Relaxed structures: Ta2AsP

One point defect at a time was put into Ta2AsP: P vacancy; Ta vacancy. The perfect cell has 36 atoms. Its lattice was held, and the atoms relaxed.

A neutral P vacancy in Ta2AsP (P-6m2), 36-atom cell, relaxed in PBEsol:
{"group": "R3m", "cell": {"a": 9.972, "c": 20.339}, "sites": [["As", "3a", 0, 0, 0.1661], ["As", "3a", 0, 0, 0.4996], ["As", "3a", 0, 0, 0.8345], ["As", "18c", 0, 0.3326, 0.1666], ["P", "3a", 0, 0, 0.3334], ["P", "3a", 0, 0, 0.6664], ["P", "18c", 0.0031, 0.3362, 0.6667], ["Ta", "9b", 0.1101, 0.555, 0.0795], ["Ta", "9b", 0.1104, 0.2207, 0.0806], ["Ta", "9b", 0.1105, 0.5552, 0.2531], ["Ta", "9b", 0.1108, 0.2215, 0.9196], ["Ta", "9b", 0.1108, 0.2216, 0.7467], ["Ta", "9b", 0.1109, 0.2219, 0.2538]]}

A neutral Ta vacancy in Ta2AsP (P-6m2), 36-atom cell, relaxed in PBEsol:
{"group": "R3m", "cell": {"a": 9.972, "c": 20.339}, "sites": [["As", "9b", 0.2152, 0.1076, 0.2776], ["As", "9b", 0.2211, 0.1105, 0.9446], ["As", "9b", 0.2213, 0.4427, 0.277], ["P", "9b", 0.221, 0.1105, 0.1097], ["P", "9b", 0.2214, 0.4429, 0.1127], ["P", "9b", 0.222, 0.444, 0.4439], ["Ta", "3a", 0, 0, 0.0332], ["Ta", "3a", 0, 0, 0.3649], ["Ta", "3a", 0, 0, 0.5249], ["Ta", "3a", 0, 0, 0.6977], ["Ta", "3a", 0, 0, 0.8571], ["Ta", "18c", 0.0001, 0.3326, 0.0311], ["Ta", "18c", 0.0014, 0.3313, 0.858]]}
